Relaxed structures: ZnAl6

One point defect at a time was put into ZnAl6: Al vacancy (site 1 of 3); Al vacancy (site 2 of 3); N interstitial. The perfect cell has 28 atoms. Its lattice was held, and the atoms relaxed.

ZnAl6 (R-3m), relaxed in PBE (VASP):
{"group": "R-3m", "cell": {"a": 2.855, "c": 48.552}, "sites": [["Al", "6c", 0, 0, 0.1427], ["Al", "6c", 0, 0, 0.2864], ["Al", "6c", 0, 0, 0.428], ["Zn", "3a", 0, 0, 0]]}

A neutral Al vacancy (site 1 of 3) in ZnAl6 (R-3m), 28-atom cell, relaxed in PBE (VASP):
{"group": "R3m", "cell": {"a": 5.709, "c": 48.552}, "sites": [["Al", "3a", 0, 0, 0.0719], ["Al", "3a", 0, 0, 0.2124], ["Al", "3a", 0, 0, 0.3588], ["Al", "3a", 0, 0, 0.6425], ["Al", "3a", 0, 0, 0.9281], ["Al", "9b", 0.0007, 0.5003, 0.9278], ["Al", "9b", 0.0012, 0.5006, 0.3576], ["Al", "9b", 0.0018, 0.5009, 0.7868], ["Al", "9b", 0.1669, 0.3337, 0.5465], ["Al", "9b", 0.1678, 0.3355, 0.9763], ["Al", "9b", 0.17, 0.3401, 0.4064], ["Zn", "3a", 0, 0, 0.4998], ["Zn", "9b", 0.0096, 0.5048, 0.4986]]}

A neutral Al vacancy (site 2 of 3) in ZnAl6 (R-3m), 28-atom cell, relaxed in PBE (VASP):
{"group": "R3m", "cell": {"a": 5.709, "c": 48.552}, "sites": [["Al", "3a", 0, 0, 0.2139], ["Al", "3a", 0, 0, 0.3572], ["Al", "3a", 0, 0, 0.6442], ["Al", "3a", 0, 0, 0.7865], ["Al", "3a", 0, 0, 0.9279], ["Al", "9b", 0.0001, 0.5, 0.6428], ["Al", "9b", 0.0016, 0.5008, 0.2134], ["Al", "9b", 0.0091, 0.5045, 0.7852], ["Al", "9b", 0.1669, 0.3338, 0.405], ["Al", "9b", 0.1679, 0.3358, 0.2617], ["Al", "9b", 0.1701, 0.3401, 0.6917], ["Zn", "3a", 0, 0, 0.4985], ["Zn", "9b", 0.1672, 0.3344, 0.8335]]}

A neutral N interstitial in ZnAl6 (R-3m), 28-atom cell, relaxed in PBE (VASP):
{"group": "R3m", "cell": {"a": 5.709, "c": 48.552}, "sites": [["Al", "3a", 0, 0, 0.0699], ["Al", "3a", 0, 0, 0.2089], ["Al", "3a", 0, 0, 0.3499], ["Al", "3a", 0, 0, 0.6365], ["Al", "3a", 0, 0, 0.7847], ["Al", "3a", 0, 0, 0.9227], ["Al", "9b", 0.0003, 0.5001, 0.3512], ["Al", "9b", 0.0004, 0.5002, 0.7844], ["Al", "9b", 0.0007, 0.5004, 0.9228], ["Al", "9b", 0.0021, 0.5011, 0.6368], ["Al", "9b", 0.1667, 0.3334, 0.5425], ["Al", "9b", 0.1756, 0.3512, 0.4031], ["N", "3a", 0, 0, 0.3886], ["Zn", "3a", 0, 0, 0.497], ["Zn", "9b", 0.0005, 0.5003, 0.4967]]}
